Computed properties of NiCuSi2 (Pmn21)

This crystal was derived from CoCuSi2 (Pmn21; itself made from PtSi by substitution) by replacing Co by Ni.

How was it computed?
PBEsol: plane-wave DFT (GPAW), gave the structure
PET-OMat-S: machine-learned potential, relaxed for itself

Computing times, on virtual CPUs of a shared server
Method | k-points | One run
PBEsol (GPAW) | 12×8×7 | 2.1 min on 6 CPUs
rSCAN (VASP) | 12×8×7 | not given
PET-OMat-S | n/a | under 1 s on 1 CPU
One run is the wall time to compute the 8-atom cell from scratch, at fixed geometry with those k-points, plus any analysis of its bands, orbitals and charges, which differs between methods.

The density of states is a broadened average over interpolated bands, and can be 20% or more from the value at the Fermi level itself. The properties listed below are for a state with no moment on Ni.

Where are the atoms?
The crystal is orthorhombic (Pmn21). Its primitive cell in fractional coordinates:
a, b, c = 3.47, 5.084, 5.706 Å; α, β, γ = 90°, 90°, 90°
Si 0.5 0.0693 0.9166
Si 0 0.4174 0.0873
Si 0.5 0.5826 0.5873
Si 0 0.9307 0.4166
Ni 0.5 0.2428 0.3092
Ni 0 0.7572 0.8092
Cu 0 0.2664 0.6868
Cu 0.5 0.7336 0.1868

What does the calculation predict?
Method | Formation energy (eV/atom) | Volume per atom (Å³) | Bulk modulus (GPa) | Density of states at E_F (states/eV per atom)
PBEsol | −0.232 | 12.58 | n/a | 0.40
PET-OMat-S | −0.156 | 12.88 | 133 | n/a

It has no band gap in PBEsol.

What is known of its stability?
At 0 K, PET-OMat-S finds no imaginary vibration in a supercell of 32 atoms.